Relaxed structures: ScAlN2

Biaxial strain was applied to ScAlN2 in the (001) plane. Positive strain is tensile. The atoms and the rest of the lattice relaxed, so that the only stress is the imposed one.

ScAlN2 (P4/mmm), relaxed in HSE06 (VASP):
{"group": "P4/mmm", "cell": {"a": 3.044, "c": 4.312}, "sites": [["Al", "1b", 0, 0, 0.5], ["N", "1a", 0, 0, 0], ["N", "1d", 0.5, 0.5, 0.5], ["Sc", "1c", 0.5, 0.5, 0]]}

ScAlN2 (P4/mmm), relaxed in SCAN (VASP):
{"group": "P4/mmm", "cell": {"a": 3.046, "c": 4.322}, "sites": [["Al", "1b", 0, 0, 0.5], ["N", "1a", 0, 0, 0], ["N", "1d", 0.5, 0.5, 0.5], ["Sc", "1c", 0.5, 0.5, 0]]}

ScAlN2 (P4/mmm), -2.4% biaxial strain in the (001) plane, relaxed in HSE06 (VASP):
{"group": "P4/mmm", "cell": {"a": 2.971, "c": 4.388}, "sites": [["Al", "1b", 0, 0, 0.5], ["N", "1a", 0, 0, 0], ["N", "1d", 0.5, 0.5, 0.5], ["Sc", "1c", 0.5, 0.5, 0]]}

ScAlN2 (P4/mmm), -2.4% biaxial strain in the (001) plane, relaxed in PBEsol (VASP):
{"group": "P4/mmm", "cell": {"a": 2.964, "c": 4.387}, "sites": [["Al", "1b", 0, 0, 0.5], ["N", "1a", 0, 0, 0], ["N", "1d", 0.5, 0.5, 0.5], ["Sc", "1c", 0.5, 0.5, 0]]}

ScAlN2 (P4/mmm), -2.4% biaxial strain in the (001) plane, relaxed in r2SCAN (VASP):
{"group": "P4/mmm", "cell": {"a": 2.976, "c": 4.399}, "sites": [["Al", "1b", 0, 0, 0.5], ["N", "1a", 0, 0, 0], ["N", "1d", 0.5, 0.5, 0.5], ["Sc", "1c", 0.5, 0.5, 0]]}

ScAlN2 (P4/mmm), -2.4% biaxial strain in the (001) plane, relaxed in SCAN (VASP):
{"group": "P4/mmm", "cell": {"a": 2.973, "c": 4.394}, "sites": [["Al", "1b", 0, 0, 0.5], ["N", "1a", 0, 0, 0], ["N", "1d", 0.5, 0.5, 0.5], ["Sc", "1c", 0.5, 0.5, 0]]}

ScAlN2 (P4/mmm), -1.2% biaxial strain in the (001) plane, relaxed in HSE06 (VASP):
{"group": "P4/mmm", "cell": {"a": 3.007, "c": 4.349}, "sites": [["Al", "1b", 0, 0, 0.5], ["N", "1a", 0, 0, 0], ["N", "1d", 0.5, 0.5, 0.5], ["Sc", "1c", 0.5, 0.5, 0]]}

ScAlN2 (P4/mmm), -1.2% biaxial strain in the (001) plane, relaxed in PBEsol (VASP):
{"group": "P4/mmm", "cell": {"a": 3.0, "c": 4.35}, "sites": [["Al", "1b", 0, 0, 0.5], ["N", "1a", 0, 0, 0], ["N", "1d", 0.5, 0.5, 0.5], ["Sc", "1c", 0.5, 0.5, 0]]}

ScAlN2 (P4/mmm), -1.2% biaxial strain in the (001) plane, relaxed in r2SCAN (VASP):
{"group": "P4/mmm", "cell": {"a": 3.013, "c": 4.361}, "sites": [["Al", "1b", 0, 0, 0.5], ["N", "1a", 0, 0, 0], ["N", "1d", 0.5, 0.5, 0.5], ["Sc", "1c", 0.5, 0.5, 0]]}

ScAlN2 (P4/mmm), -1.2% biaxial strain in the (001) plane, relaxed in SCAN (VASP):
{"group": "P4/mmm", "cell": {"a": 3.01, "c": 4.359}, "sites": [["Al", "1b", 0, 0, 0.5], ["N", "1a", 0, 0, 0], ["N", "1d", 0.5, 0.5, 0.5], ["Sc", "1c", 0.5, 0.5, 0]]}

ScAlN2 (P4/mmm), +1.2% biaxial strain in the (001) plane, relaxed in HSE06 (VASP):
{"group": "P4/mmm", "cell": {"a": 3.08, "c": 4.278}, "sites": [["Al", "1b", 0, 0, 0.5], ["N", "1a", 0, 0, 0], ["N", "1d", 0.5, 0.5, 0.5], ["Sc", "1c", 0.5, 0.5, 0]]}

ScAlN2 (P4/mmm), +1.2% biaxial strain in the (001) plane, relaxed in PBEsol (VASP):
{"group": "P4/mmm", "cell": {"a": 3.073, "c": 4.282}, "sites": [["Al", "1b", 0, 0, 0.5], ["N", "1a", 0, 0, 0], ["N", "1d", 0.5, 0.5, 0.5], ["Sc", "1c", 0.5, 0.5, 0]]}

ScAlN2 (P4/mmm), +1.2% biaxial strain in the (001) plane, relaxed in SCAN (VASP):
{"group": "P4/mmm", "cell": {"a": 3.083, "c": 4.287}, "sites": [["Al", "1b", 0, 0, 0.5], ["N", "1a", 0, 0, 0], ["N", "1d", 0.5, 0.5, 0.5], ["Sc", "1c", 0.5, 0.5, 0]]}

ScAlN2 (P4/mmm), +2.4% biaxial strain in the (001) plane, relaxed in HSE06 (VASP):
{"group": "P4/mmm", "cell": {"a": 3.117, "c": 4.246}, "sites": [["Al", "1b", 0, 0, 0.5], ["N", "1a", 0, 0, 0], ["N", "1d", 0.5, 0.5, 0.5], ["Sc", "1c", 0.5, 0.5, 0]]}

ScAlN2 (P4/mmm), +2.4% biaxial strain in the (001) plane, relaxed in PBEsol (VASP):
{"group": "P4/mmm", "cell": {"a": 3.11, "c": 4.251}, "sites": [["Al", "1b", 0, 0, 0.5], ["N", "1a", 0, 0, 0], ["N", "1d", 0.5, 0.5, 0.5], ["Sc", "1c", 0.5, 0.5, 0]]}

ScAlN2 (P4/mmm), +2.4% biaxial strain in the (001) plane, relaxed in SCAN (VASP):
{"group": "P4/mmm", "cell": {"a": 3.12, "c": 4.254}, "sites": [["Al", "1b", 0, 0, 0.5], ["N", "1a", 0, 0, 0], ["N", "1d", 0.5, 0.5, 0.5], ["Sc", "1c", 0.5, 0.5, 0]]}

ScAlN2 (P4/mmm), +2.4% biaxial strain in the (001) plane, other dimensions held, relaxed in HSE06 (VASP):
{"group": "P4/mmm", "cell": {"a": 3.117, "c": 4.312}, "sites": [["Al", "1b", 0, 0, 0.5], ["N", "1a", 0, 0, 0], ["N", "1d", 0.5, 0.5, 0.5], ["Sc", "1c", 0.5, 0.5, 0]]}

ScAlN2 (P4/mmm), +2.4% biaxial strain in the (001) plane, other dimensions held, relaxed in PBEsol (VASP):
{"group": "P4/mmm", "cell": {"a": 3.11, "c": 4.315}, "sites": [["Al", "1b", 0, 0, 0.5], ["N", "1a", 0, 0, 0], ["N", "1d", 0.5, 0.5, 0.5], ["Sc", "1c", 0.5, 0.5, 0]]}

ScAlN2 (P4/mmm), +2.4% biaxial strain in the (001) plane, other dimensions held, relaxed in r2SCAN (VASP):
{"group": "P4/mmm", "cell": {"a": 3.123, "c": 4.324}, "sites": [["Al", "1b", 0, 0, 0.5], ["N", "1a", 0, 0, 0], ["N", "1d", 0.5, 0.5, 0.5], ["Sc", "1c", 0.5, 0.5, 0]]}

ScAlN2 (P4/mmm), +2.4% biaxial strain in the (001) plane, other dimensions held, relaxed in SCAN (VASP):
{"group": "P4/mmm", "cell": {"a": 3.12, "c": 4.322}, "sites": [["Al", "1b", 0, 0, 0.5], ["N", "1a", 0, 0, 0], ["N", "1d", 0.5, 0.5, 0.5], ["Sc", "1c", 0.5, 0.5, 0]]}
